Tetragonal Sc6Pd4CuAg from first principles

This crystal was built from Sc3Pd2Cu (P4/mmm) by replacing 50% of the Cu by Ag in an ordered pattern.

How was it computed?
We optimised the atoms and lattice with plane-wave r2SCAN in VASP, keeping the symmetry. For comparison we relaxed it with PBEsol (VASP) and the machine-learned potential PET-MAD-S 1.6.

Computing times, on virtual CPUs of a shared Intel Xeon server
Method | k-points | One run
r2SCAN (VASP) | 7×7×7 | not given
r2SCAN (GPAW) | 7×7×7 | 56 min on 8 CPUs
PBEsol (VASP) | 7×7×7 | not given
TM (VASP) | 7×7×7 | not given
PET-MAD-S 1.6 | n/a | under 1 s on 1 CPU
One run is the wall time to compute the 12-atom cell from scratch, at fixed geometry with those k-points, plus any analysis of its bands, orbitals and charges, which differs between methods.

The density of states is a broadened average over interpolated bands, and can be 20% or more from the value at the Fermi level itself.

Where are the atoms?
The crystal is tetragonal (I4/mmm). Its primitive cell in POSCAR format:
Sc6Pd4CuAg
1.0
-3.3056 3.3056 0
-3.3056 -3.3056 0
3.3056 0 9.97
Sc Ag Cu Pd
6 1 1 4
Direct
0 0 0
0.5 0.5 0
0.1646 0.1646 0.3292
0.6646 0.6646 0.3292
0.3354 0.3354 0.6708
0.8354 0.8354 0.6708
0.25 0.75 0.5
0.75 0.25 0.5
0.0813 0.5813 0.1627
0.5826 0.0826 0.1653
0.4187 0.9187 0.8373
0.9174 0.4174 0.8347

What is known of its stability?
At 0 K, PET-MAD-S 1.6 finds no imaginary vibration in a supercell of 48 atoms. Its r2SCAN energy of mixing from Sc3Pd2Cu and Sc3Pd2Ag in the P4/mmm structure is +6 meV/atom.

What does the calculation predict?
Property | r2SCAN | PBEsol | PET-MAD-S 1.6
Formation energy (eV/atom) | −0.712 | −0.684 | −0.704
Volume per atom (Å³) | 18.16 | 17.65 | 18.10
Bulk modulus (GPa) | n/a | n/a | 94
Density of states within 0.4 eV of E_F (states/eV per atom) | 0.66 | 0.76 | n/a

It has no band gap in r2SCAN.